Relaxed structures: Li2PbSnS2Se2

One point defect at a time was put into Li2PbSnS2Se2: S vacancy; H interstitial. The perfect cell has 32 atoms. Its lattice was held, and the atoms relaxed.

A neutral S vacancy in Li2PbSnS2Se2 (C2), 32-atom cell, relaxed in r2SCAN:
31
Lattice="-4.2525 6.8557 5.3061 -4.2525 -6.8557 5.3061 10.6507 0 0.0317" pbc="T T T"
Li 1.533 -0.068 1.455
S -0.23 1.403 2.371
Sn 8.403 0.106 2.648
Sn 3.608 -3.077 2.709
S 1.318 -2.009 2.909
S 6.546 1.567 3.103
Li -0.415 -3.45 3.864
Li -0.398 3.369 3.926
Li 4.853 0.259 4.178
Se -1.963 -1.433 4.599
Se 3.297 -4.85 4.66
Se 3.154 1.996 4.662
Se -1.95 5.41 4.664
Pb 0.964 -0.311 5.118
Pb -4.099 -3.731 5.428
Pb -3.848 3.245 5.463
Se 4.017 -1.391 5.919
Se -1.342 -4.792 5.954
Se -1.262 2.091 6.022
Se 3.748 5.442 5.982
Li -2.685 -0.013 6.651
Li 2.564 -3.448 6.753
Li 2.7 3.277 6.755
S 0.85 -1.906 7.648
S -4.417 1.367 7.799
Sn -1.061 -3.304 7.992
Sn 4.211 0.051 7.987
S -3.026 -1.917 8.163
S 2.328 1.528 8.369
Li 0.548 -0.002 9.212
Pb -3.048 0.059 10.246

A neutral S vacancy in Li2PbSnS2Se2 (C2), 32-atom cell, relaxed in PBEsol:
31
Lattice="-4.2331 6.7914 5.2716 -4.2331 -6.7914 5.2716 10.4517 0 -0.0891" pbc="T T T"
Li 1.49 -0.062 1.403
S -0.199 1.397 2.39
Sn 8.222 0.106 2.499
Sn 3.534 -3.023 2.643
S 1.232 -1.994 2.814
S 6.34 1.539 2.941
Li -0.453 -3.412 3.825
Li -0.438 3.34 3.882
Li 4.714 0.167 3.981
Se 3.24 -4.793 4.596
Se -1.985 -1.448 4.574
Se 3.123 1.963 4.61
Se -1.926 5.349 4.641
Pb 0.875 -0.249 5.026
Pb -4.156 -3.658 5.423
Pb -3.915 3.245 5.425
Se 3.871 -1.418 5.753
Se 3.659 5.35 5.8
Se -1.365 -4.786 5.857
Se -1.287 2.059 5.942
Li 2.425 -3.417 6.623
Li -2.704 -0.014 6.576
Li 2.504 3.283 6.635
S 0.794 -1.861 7.532
S -4.382 1.378 7.725
Sn 4.034 0.067 7.807
Sn -1.106 -3.28 7.887
S -3.099 -1.919 8.04
S 2.14 1.527 8.197
Li 0.431 -0.001 9.06
Pb -3.137 0.075 10.125

A neutral S vacancy in Li2PbSnS2Se2 (C2), 32-atom cell, relaxed in r2SCAN+rVV10:
31
Lattice="-4.2336 6.82 5.2968 -4.2336 -6.82 5.2968 10.5136 0 -0.0404" pbc="T T T"
Li 1.503 -0.059 1.427
S -0.221 1.408 2.39
Sn 8.286 0.098 2.57
Sn 3.557 -3.041 2.658
S 1.269 -1.992 2.864
S 6.406 1.532 2.99
Li -0.442 -3.422 3.853
Li -0.432 3.363 3.912
Li 4.743 0.182 4.042
Se 3.252 -4.809 4.615
Se -1.983 -1.435 4.598
Se 3.133 1.978 4.637
Se -1.961 5.38 4.653
Pb 0.917 -0.273 5.089
Pb -4.133 -3.694 5.429
Pb -3.9 3.236 5.435
Se 3.947 -1.408 5.845
Se -1.341 -4.789 5.92
Se 3.718 5.386 5.898
Se -1.273 2.074 5.987
Li -2.69 -0.011 6.632
Li 2.485 -3.43 6.683
Li 2.565 3.288 6.685
S 0.815 -1.889 7.611
S -4.39 1.377 7.784
Sn 4.104 0.061 7.896
Sn -1.087 -3.297 7.95
S -3.057 -1.92 8.119
S 2.219 1.526 8.268
Li 0.485 0 9.147
Pb -3.088 0.07 10.215

A neutral H interstitial in Li2PbSnS2Se2 (C2), 32-atom cell, relaxed in r2SCAN:
33
Lattice="-4.2525 6.8557 5.3061 -4.2525 -6.8557 5.3061 10.6507 0 0.0317" pbc="T T T"
Pb 5.597 -0.19 0.224
Li 1.66 -0.043 1.5
S -0.046 1.445 2.44
S 5.256 -2.042 2.496
Sn 3.279 -3.402 2.667
Sn -1.991 0.047 2.731
S 6.682 1.414 2.911
S 1.376 -1.95 3.014
Li -0.405 -3.384 3.877
Li 4.999 -0.064 3.949
Li -0.282 3.401 3.956
Se 3.442 -4.904 4.692
Se -1.893 -1.476 4.746
Se 3.402 1.894 4.692
Se -1.911 5.323 4.75
Pb 6.443 3.593 4.821
Pb -4.013 -3.809 5.246
Pb 1.37 -0.192 5.299
Se -1.145 -4.984 5.787
Se 4.138 -1.5 5.982
Se -1.149 1.957 5.966
Se 4.165 5.409 6.031
H 5.381 1.75 6.467
Li 2.655 -3.535 6.67
Li 2.647 3.341 6.73
Li -2.631 -0.026 6.76
S -4.581 1.448 7.574
Sn -1.117 -3.374 7.923
S 1.05 -2.091 7.864
Sn 4.193 -0.106 8.066
S 2.336 1.395 8.282
S -2.935 -1.731 8.489
Li 0.542 -0.06 9.171

A neutral H interstitial in Li2PbSnS2Se2 (C2), 32-atom cell, relaxed in PBEsol:
33
Lattice="-4.2331 6.7914 5.2716 -4.2331 -6.7914 5.2716 10.4517 0 -0.0891" pbc="T T T"
Pb 5.476 -0.182 0.185
Li 1.642 -0.012 1.479
S -0.024 1.477 2.393
S 5.198 -2.036 2.465
Sn 3.187 -3.362 2.606
Sn -1.947 0.044 2.709
S 6.502 1.389 2.785
S 1.281 -1.92 2.949
Li -0.476 -3.374 3.762
Li 4.86 -0.065 3.861
Li -0.278 3.384 3.879
Se 3.368 -4.89 4.622
Se 3.325 1.887 4.6
Se -1.851 -1.466 4.747
Pb 6.368 3.51 4.744
Se -1.818 5.277 4.774
Pb -4.118 -3.706 5.187
Pb 1.216 -0.2 5.276
Se -1.126 -4.956 5.686
Se 3.998 -1.527 5.836
Se -1.225 1.941 5.849
Se 4.054 5.295 5.884
H 4.963 1.742 6.208
Li 2.499 -3.512 6.538
Li -2.733 0.005 6.65
Li 2.544 3.291 6.613
S -4.625 1.507 7.393
S 0.977 -2.054 7.716
Sn -1.173 -3.329 7.78
Sn -6.402 -0.105 8.011
S 2.146 1.357 8.094
S -2.984 -1.69 8.344
Li 0.433 -0.106 9.04

A neutral H interstitial in Li2PbSnS2Se2 (C2), 32-atom cell, relaxed in r2SCAN+rVV10:
33
Lattice="-4.2336 6.82 5.2968 -4.2336 -6.82 5.2968 10.5136 0 -0.0404" pbc="T T T"
Pb 5.503 -0.178 0.207
Li 1.65 -0.013 1.482
S -0.042 1.47 2.414
S 5.213 -2.052 2.501
Sn 3.216 -3.383 2.634
Sn -1.96 0.041 2.719
S 6.568 1.394 2.836
S 1.323 -1.933 2.97
Li -0.438 -3.374 3.834
Li 4.901 -0.062 3.906
Li -0.286 3.399 3.917
Se 3.332 1.891 4.63
Se 3.376 -4.896 4.651
Se -1.883 -1.47 4.745
Pb 6.367 3.549 4.778
Se -1.872 5.299 4.77
Pb -4.104 -3.728 5.207
Pb 1.268 -0.18 5.291
Se -1.088 -4.98 5.741
Se 4.062 -1.516 5.923
Se -1.173 1.946 5.917
Se 4.112 5.342 5.962
H 5.174 1.747 6.361
Li 2.546 -3.523 6.601
Li -2.666 -0.011 6.709
Li 2.587 3.313 6.663
S -4.58 1.474 7.514
Sn -1.171 -3.362 7.843
S 0.979 -2.08 7.792
Sn -6.406 -0.11 8.042
S 2.228 1.364 8.178
S -2.957 -1.7 8.42
Li 0.466 -0.091 9.11
